Relaxed structures: InAl2N3

In InAl2N3, every In atom was replaced by Sc, Ga or Y. Each began in the structure of InAl2N3, and the atoms and the lattice relaxed within its symmetry.

InAl2N3 (P3m1), relaxed in LAK (VASP):
{"group": "P3m1", "cell": {"a": 3.249, "c": 8.073}, "sites": [["Al", "1a", 0, 0, 0.9898], ["Al", "1c", "2/3", "1/3", 0.6811], ["In", "1b", "1/3", "2/3", 0.3353], ["N", "1a", 0, 0, 0.2198], ["N", "1b", "1/3", "2/3", 0.6087], ["N", "1c", "2/3", "1/3", 0.9153]]}

ScAl2N3 (P3m1), relaxed in LAK (VASP):
{"group": "P3m1", "cell": {"a": 3.21, "c": 8.009}, "sites": [["Al", "1a", 0, 0, 0.9912], ["Al", "1c", "2/3", "1/3", 0.6788], ["N", "1a", 0, 0, 0.2271], ["N", "1b", "1/3", "2/3", 0.6033], ["N", "1c", "2/3", "1/3", 0.9163], ["Sc", "1b", "1/3", "2/3", 0.3333]]}

GaAl2N3 (P3m1), relaxed in LAK (VASP):
{"group": "P3m1", "cell": {"a": 3.136, "c": 7.687}, "sites": [["Al", "1a", 0, 0, 0.9967], ["Al", "1c", "2/3", "1/3", 0.6697], ["Ga", "1b", "1/3", "2/3", 0.3339], ["N", "1a", 0, 0, 0.2422], ["N", "1b", "1/3", "2/3", 0.591], ["N", "1c", "2/3", "1/3", 0.9165]]}

YAl2N3 (P3m1), unstable to distortion according to a learned potential, relaxed in PBEsol (VASP):
{"group": "P3m1", "cell": {"a": 3.266, "c": 8.266}, "sites": [["Al", "1a", 0, 0, 0.9857], ["Al", "1c", "2/3", "1/3", 0.686], ["N", "1a", 0, 0, 0.2138], ["N", "1b", "1/3", "2/3", 0.6142], ["N", "1c", "2/3", "1/3", 0.9161], ["Y", "1b", "1/3", "2/3", 0.3343]]}

YAl2N3 (P3m1), unstable to distortion according to a learned potential, relaxed in LAK (VASP):
{"group": "P3m1", "cell": {"a": 3.287, "c": 8.32}, "sites": [["Al", "1a", 0, 0, 0.9857], ["Al", "1c", "2/3", "1/3", 0.6874], ["N", "1a", 0, 0, 0.212], ["N", "1b", "1/3", "2/3", 0.6158], ["N", "1c", "2/3", "1/3", 0.9159], ["Y", "1b", "1/3", "2/3", 0.3332]]}

GaAl2N3 (P3m1), held on the lattice of InAl2N3, relaxed in PBEsol (VASP):
{"group": "P3m1", "cell": {"a": 3.229, "c": 8.018}, "sites": [["Al", "1a", 0, 0, 0.998], ["Al", "1c", "2/3", "1/3", 0.669], ["Ga", "1b", "1/3", "2/3", 0.3337], ["N", "1a", 0, 0, 0.2438], ["N", "1b", "1/3", "2/3", 0.5892], ["N", "1c", "2/3", "1/3", 0.9164]]}

GaAl2N3 (P3m1), held on the lattice of InAl2N3, relaxed in LAK (VASP):
{"group": "P3m1", "cell": {"a": 3.249, "c": 8.073}, "sites": [["Al", "1a", 0, 0, 0.9975], ["Al", "1c", "2/3", "1/3", 0.6703], ["Ga", "1b", "1/3", "2/3", 0.3325], ["N", "1a", 0, 0, 0.242], ["N", "1b", "1/3", "2/3", 0.5911], ["N", "1c", "2/3", "1/3", 0.9167]]}
